Relaxed structures: Ag2Bi2O2SSe

In Ag2Bi2O2SSe, one Se atom in 4 was replaced by P or Te. All runs used one cell of 32 atoms, in which the atoms and the lattice relaxed.

Ag2Bi2O2SSe (P4mm), relaxed in r2SCAN+D3(BJ):
{"group": "P4mm", "cell": {"a": 3.948, "c": 9.292}, "sites": [["Ag", "2c", 0, 0.5, 0.0002], ["Bi", "1a", 0, 0, 0.6457], ["Bi", "1b", 0.5, 0.5, 0.3795], ["O", "2c", 0, 0.5, 0.5137], ["S", "1b", 0.5, 0.5, 0.8077], ["Se", "1a", 0, 0, 0.2094]]}

Ag2Bi2O2SSe (P4mm), relaxed in rVV10:
{"group": "P4mm", "cell": {"a": 4.022, "c": 9.52}, "sites": [["Ag", "2c", 0, 0.5, 0.9999], ["Bi", "1a", 0, 0, 0.3803], ["Bi", "1b", 0.5, 0.5, 0.6454], ["O", "2c", 0, 0.5, 0.514], ["S", "1a", 0, 0, 0.8067], ["Se", "1b", 0.5, 0.5, 0.2101]]}

Ag2Bi2O2SSe (P4mm), relaxed in HSE06+D3(BJ):
{"group": "P4mm", "cell": {"a": 3.919, "c": 9.081}, "sites": [["Ag", "2c", 0, 0.5, 0.0003], ["Bi", "1a", 0, 0, 0.3782], ["Bi", "1b", 0.5, 0.5, 0.6479], ["O", "2c", 0, 0.5, 0.5137], ["S", "1a", 0, 0, 0.8061], ["Se", "1b", 0.5, 0.5, 0.21]]}

P substituting for Se in Ag2Bi2O2SSe (P4mm), 1 in 4, spin-polarized, relaxed in r2SCAN+D3(BJ):
{"group": "I4mm", "cell": {"a": 7.88, "c": 18.557}, "sites": [["Ag", "8d", 0, 0.2454, 0.4948], ["Ag", "8d", 0, 0.2511, 0.0015], ["Bi", "2a", 0, 0, 0.1761], ["Bi", "2a", 0, 0, 0.6777], ["Bi", "4b", 0, 0.5, 0.177], ["Bi", "8c", 0.2482, 0.2482, 0.3107], ["O", "8d", 0, 0.2501, 0.2433], ["O", "8d", 0, 0.2506, 0.7438], ["P", "2a", 0, 0, 0.4013], ["S", "8c", 0.2496, 0.2496, 0.5962], ["Se", "2a", 0, 0, 0.8966], ["Se", "4b", 0, 0.5, 0.3963]]}

P substituting for Se in Ag2Bi2O2SSe (P4mm), 1 in 4, spin-polarized, relaxed in rVV10 (doubtful):
{"group": "I4mm", "cell": {"a": 8.029, "c": 19.058}, "sites": [["Ag", "8d", 0, 0.2455, 0.4944], ["Ag", "8d", 0, 0.2509, 0.0022], ["Bi", "2a", 0, 0, 0.1763], ["Bi", "2a", 0, 0, 0.6767], ["Bi", "4b", 0, 0.5, 0.1768], ["Bi", "8c", 0.2493, 0.2493, 0.3092], ["O", "8d", 0, 0.2501, 0.7432], ["O", "8d", 0, 0.2505, 0.2434], ["P", "2a", 0, 0, 0.4031], ["S", "8c", 0.2499, 0.2499, 0.0974], ["Se", "2a", 0, 0, 0.8966], ["Se", "4b", 0, 0.5, 0.3968]]}

P substituting for Se in Ag2Bi2O2SSe (P4mm), 1 in 4, spin-polarized, relaxed in HSE06+D3(BJ):
{"group": "I4mm", "cell": {"a": 7.819, "c": 18.141}, "sites": [["Ag", "8d", 0, 0.2457, 0.4953], ["Ag", "8d", 0, 0.2509, 0.0014], ["Bi", "2a", 0, 0, 0.1754], ["Bi", "2a", 0, 0, 0.6769], ["Bi", "4b", 0, 0.5, 0.1761], ["Bi", "8c", 0.248, 0.248, 0.3116], ["O", "8d", 0, 0.25, 0.2432], ["O", "8d", 0, 0.2509, 0.7439], ["P", "2a", 0, 0, 0.3996], ["S", "8c", 0.2491, 0.2491, 0.5966], ["Se", "2a", 0, 0, 0.8959], ["Se", "4b", 0, 0.5, 0.3959]]}

Te substituting for Se in Ag2Bi2O2SSe (P4mm), 1 in 4, relaxed in r2SCAN+D3(BJ):
{"group": "I4mm", "cell": {"a": 7.922, "c": 18.745}, "sites": [["Ag", "8d", 0, 0.2497, 0.9974], ["Ag", "8d", 0, 0.2532, 0.5057], ["Bi", "2a", 0, 0, 0.1766], ["Bi", "2a", 0, 0, 0.6768], ["Bi", "4b", 0, 0.5, 0.1773], ["Bi", "8c", 0.2487, 0.2487, 0.8086], ["O", "8d", 0, 0.2489, 0.7413], ["O", "8d", 0, 0.2516, 0.2429], ["S", "8c", 0.245, 0.245, 0.0964], ["Se", "2a", 0, 0, 0.8937], ["Se", "4b", 0, 0.5, 0.3952], ["Te", "2a", 0, 0, 0.3982]]}

Te substituting for Se in Ag2Bi2O2SSe (P4mm), 1 in 4, relaxed in rVV10:
{"group": "I4mm", "cell": {"a": 8.07, "c": 19.199}, "sites": [["Ag", "8d", 0, 0.25, 0.9973], ["Ag", "8d", 0, 0.2528, 0.5062], ["Bi", "2a", 0, 0, 0.1768], ["Bi", "2a", 0, 0, 0.6769], ["Bi", "4b", 0, 0.5, 0.1775], ["Bi", "8c", 0.2487, 0.2487, 0.8082], ["O", "8d", 0, 0.2489, 0.7412], ["O", "8d", 0, 0.2513, 0.2428], ["S", "8c", 0.2448, 0.2448, 0.0969], ["Se", "2a", 0, 0, 0.8933], ["Se", "4b", 0, 0.5, 0.3947], ["Te", "2a", 0, 0, 0.3984]]}

Te substituting for Se in Ag2Bi2O2SSe (P4mm), 1 in 4, relaxed in HSE06+D3(BJ):
{"group": "I4mm", "cell": {"a": 7.861, "c": 18.326}, "sites": [["Ag", "8d", 0, 0.2495, 0.9975], ["Ag", "8d", 0, 0.2533, 0.5056], ["Bi", "2a", 0, 0, 0.1759], ["Bi", "2a", 0, 0, 0.6757], ["Bi", "4b", 0, 0.5, 0.1764], ["Bi", "8c", 0.2485, 0.2485, 0.8093], ["O", "8d", 0, 0.2488, 0.7413], ["O", "8d", 0, 0.2517, 0.2429], ["S", "8c", 0.245, 0.245, 0.0971], ["Se", "2a", 0, 0, 0.8934], ["Se", "4b", 0, 0.5, 0.3949], ["Te", "2a", 0, 0, 0.3974]]}
